Relaxed structures: TaPd6Cu5

Films of TaPd6Cu5 with (010) faces were cut to different thicknesses. Each has the bulk's composition, and bare surfaces. Indices refer to the conventional cell of the ordered crystal (Cmmm). On the tetragonal axes of the simpler crystal in which Cu and Ta aren't told apart, (010) is of the type {110}. The in-plane lattice was held at the bulk's, and all atoms relaxed.

TaPd6Cu5 (Cmmm), relaxed in PBEsol:
{"group": "Cmmm", "cell": {"a": 3.938, "b": 11.753, "c": 6.984}, "sites": [["Cu", "2d", 0, 0, 0.5], ["Cu", "4i", 0, 0.3316, 0], ["Cu", "4j", 0, 0.335, 0.5], ["Pd", "4l", 0, 0.5, 0.251], ["Pd", "8n", 0, 0.167, 0.2523], ["Ta", "2a", 0, 0, 0]]}

The (010) surface of TaPd6Cu5 (Cmmm), 5.9 Å film, relaxed in r2SCAN:
12
Lattice="6.9746 0 0 0 3.9767 0 0 0 16.9575" pbc="T T F"
Cu 0 0 6.514
Pd 1.749 1.988 6.541
Pd 5.225 1.988 6.541
Cu 3.487 0 6.613
Pd 1.734 0 8.479
Pd 5.241 0 8.479
Ta 0 1.988 8.479
Cu 3.487 1.988 8.479
Cu 3.487 0 10.344
Cu 0 0 10.443
Pd 1.749 1.988 10.417
Pd 5.225 1.988 10.417

The (010) surface of TaPd6Cu5 (Cmmm), 5.9 Å film, relaxed in PBEsol:
12
Lattice="6.9842 0 0 0 3.9383 0 0 0 16.9575" pbc="T T F"
Cu 0 0 6.538
Cu 3.492 0 6.621
Pd 1.758 1.969 6.558
Pd 5.226 1.969 6.558
Pd 1.744 0 8.479
Pd 5.24 0 8.479
Ta 0 1.969 8.479
Cu 3.492 1.969 8.479
Cu 3.492 0 10.337
Cu 0 0 10.42
Pd 1.758 1.969 10.4
Pd 5.226 1.969 10.4

The (010) surface of TaPd6Cu5 (Cmmm), 11.8 Å film, relaxed in r2SCAN:
24
Lattice="6.9746 0 0 0 3.9767 0 0 0 22.8341" pbc="T T F"
Cu 0 0 6.484
Pd 1.754 1.988 6.508
Pd 5.22 1.988 6.508
Cu 3.487 0 6.59
Ta 0 1.988 8.415
Pd 1.74 0 8.454
Pd 5.235 0 8.454
Cu 3.487 1.988 8.453
Cu 3.487 0 10.411
Pd 1.749 1.988 10.431
Pd 5.225 1.988 10.431
Cu 0 0 10.452
Pd 1.749 0 12.403
Pd 5.225 0 12.403
Cu 0 1.988 12.382
Cu 3.487 1.988 12.423
Ta 0 0 14.419
Cu 3.487 0 14.381
Pd 1.74 1.988 14.38
Pd 5.235 1.988 14.38
Cu 3.487 1.988 16.245
Pd 1.754 0 16.326
Pd 5.22 0 16.326
Cu 0 1.988 16.35

The (010) surface of TaPd6Cu5 (Cmmm), 11.8 Å film, relaxed in PBEsol:
24
Lattice="6.9842 0 0 0 3.9383 0 0 0 22.8341" pbc="T T F"
Cu 0 0 6.533
Cu 3.492 0 6.629
Pd 1.765 1.969 6.552
Pd 5.219 1.969 6.552
Ta 0 1.969 8.438
Pd 1.747 0 8.482
Pd 5.237 0 8.482
Cu 3.492 1.969 8.485
Cu 3.492 0 10.424
Pd 1.754 1.969 10.442
Pd 5.231 1.969 10.442
Cu 0 0 10.457
Pd 1.754 0 12.392
Pd 5.231 0 12.392
Cu 0 1.969 12.377
Cu 3.492 1.969 12.41
Cu 3.492 0 14.349
Ta 0 0 14.396
Pd 1.747 1.969 14.352
Pd 5.237 1.969 14.352
Cu 3.492 1.969 16.206
Pd 1.765 0 16.282
Pd 5.219 0 16.282
Cu 0 1.969 16.301

The (010) surface of TaPd6Cu5 (Cmmm), 17.6 Å film, relaxed in r2SCAN:
36
Lattice="6.9746 0 0 0 3.9767 0 0 0 28.7106" pbc="T T F"
Cu 0 0 6.457
Pd 1.751 1.988 6.482
Pd 5.224 1.988 6.482
Cu 3.487 0 6.563
Pd 1.74 0 8.428
Pd 5.234 0 8.428
Ta 0 1.988 8.389
Cu 3.487 1.988 8.423
Cu 0 0 10.424
Cu 3.487 0 10.381
Pd 1.752 1.988 10.404
Pd 5.223 1.988 10.404
Pd 1.753 0 12.376
Pd 5.221 0 12.376
Cu 0 1.988 12.356
Cu 3.487 1.988 12.397
Ta 0 0 14.355
Cu 3.487 0 14.355
Pd 1.748 1.988 14.355
Pd 5.226 1.988 14.355
Pd 1.753 0 16.334
Pd 5.221 0 16.334
Cu 3.487 1.988 16.313
Cu 0 1.988 16.355
Cu 0 0 18.286
Cu 3.487 0 18.33
Pd 1.752 1.988 18.307
Pd 5.223 1.988 18.307
Pd 1.74 0 20.283
Pd 5.234 0 20.283
Ta 0 1.988 20.322
Cu 3.487 1.988 20.288
Cu 3.487 0 22.148
Pd 1.751 1.988 22.229
Pd 5.224 1.988 22.229
Cu 0 0 22.253

The (010) surface of TaPd6Cu5 (Cmmm), 17.6 Å film, relaxed in PBEsol:
36
Lattice="6.9842 0 0 0 3.9383 0 0 0 28.7106" pbc="T T F"
Cu 0 0 6.534
Cu 3.492 0 6.629
Pd 1.762 1.969 6.554
Pd 5.222 1.969 6.554
Ta 0 1.969 8.44
Pd 1.747 0 8.483
Pd 5.237 0 8.483
Cu 3.492 1.969 8.482
Cu 3.492 0 10.421
Pd 1.756 1.969 10.442
Pd 5.228 1.969 10.442
Cu 0 0 10.458
Pd 1.759 0 12.392
Pd 5.225 0 12.392
Cu 0 1.969 12.377
Cu 3.492 1.969 12.413
Ta 0 0 14.355
Cu 3.492 0 14.355
Pd 1.754 1.969 14.355
Pd 5.23 1.969 14.355
Pd 1.759 0 16.318
Pd 5.225 0 16.318
Cu 0 1.969 16.334
Cu 3.492 1.969 16.297
Cu 0 0 18.252
Cu 3.492 0 18.29
Pd 1.756 1.969 18.269
Pd 5.228 1.969 18.269
Pd 1.747 0 20.227
Pd 5.237 0 20.227
Cu 3.492 1.969 20.229
Ta 0 1.969 20.27
Cu 3.492 0 22.081
Cu 0 0 22.176
Pd 1.762 1.969 22.157
Pd 5.222 1.969 22.157
